Relaxed structures: In2PAs

Films of In2PAs with (110) faces were cut to different thicknesses. Each has the bulk's composition, and bare surfaces. The in-plane lattice was held at the bulk's, and all atoms relaxed.

The (110) surface of In2PAs (I-42d), 4.3 Å film, relaxed in PBE:
8
Lattice="7.4325 -0.0001 0 -2.4683 7.0107 0 0 0 15.2468" pbc="T T F"
As 3.538 0.124 6.207
P 6.015 3.637 6.381
In 3.908 2.519 7.289
In -1.057 5.988 7.306
In 2.66 5.988 7.941
In 0.191 2.519 7.957
P 2.299 3.637 8.866
As 7.254 0.124 9.04

The (110) surface of In2PAs (I-42d), 8.6 Å film, relaxed in PBE:
16
Lattice="7.4325 -0.0001 0 -2.4683 7.0107 0 0 0 19.5404" pbc="T T F"
P 6.186 3.504 6.32
As 1.286 6.998 6.258
In -1.021 5.943 7.018
In 3.96 2.505 7.076
In -0.074 2.737 8.491
In 2.323 6.192 8.6
As 7.314 0.08 8.792
P 2.365 3.589 8.756
As 6.08 3.586 10.749
P 3.599 0.083 10.785
In 3.557 2.687 10.941
In -1.309 6.242 11.049
In 0.213 2.437 12.522
In 2.726 6.01 12.465
P 4.952 7.009 13.221
As 2.52 3.492 13.282

The (110) surface of In2PAs (I-42d), 12.9 Å film, relaxed in PBE:
24
Lattice="7.4325 -0.0001 0 -2.4683 7.0107 0 0 0 23.8339" pbc="T T F"
P -1.196 3.47 6.343
As 1.333 6.963 6.259
In 3.998 2.474 7.049
In -0.976 5.916 7.004
In -0.043 2.72 8.536
In 2.352 6.167 8.621
P 2.397 3.569 8.718
As 7.335 0.063 8.756
P 3.642 0.051 10.785
In 3.611 2.649 10.848
As 6.134 3.551 10.789
In -1.277 6.223 10.962
In 2.439 6.223 12.871
P 7.359 0.051 13.049
In -0.105 2.649 12.985
As 2.418 3.551 13.045
As 3.619 0.063 15.078
P 6.114 3.569 15.116
In -1.364 6.167 15.213
In 3.673 2.72 15.298
In 0.282 2.474 16.785
In 2.74 5.916 16.83
P 2.52 3.47 17.491
As -2.384 6.963 17.575

The (110) surface of In2PAs (I-42d), 17.2 Å film, relaxed in PBE:
32
Lattice="7.4325 -0.0001 0 -2.4683 7.0107 0 0 0 28.1274" pbc="T T F"
P -1.175 3.454 6.341
As 1.357 6.948 6.267
In 4.018 2.462 7.048
In -0.956 5.901 6.995
In -0.027 2.709 8.541
In 2.369 6.156 8.636
As 7.354 0.051 8.742
P 2.415 3.556 8.718
P 3.665 0.036 10.804
In 3.637 2.633 10.839
As 6.158 3.534 10.798
In -1.256 6.206 10.938
In 2.456 6.215 12.907
P 7.371 0.043 13.015
In -0.09 2.632 13.008
As 2.419 3.549 13.019
As 3.653 0.043 15.108
P 6.137 3.548 15.113
In -1.324 6.138 15.119
In 3.69 2.71 15.22
In -0.022 2.701 17.19
As 7.392 0.029 17.33
P 2.431 3.541 17.323
In 2.402 6.139 17.288
P 3.649 0.051 19.41
As 6.12 3.556 19.386
In 3.603 2.65 19.491
In -1.261 6.214 19.587
In 0.278 2.395 21.133
In 2.784 5.967 21.079
P -2.41 6.96 21.786
As 2.591 3.443 21.86
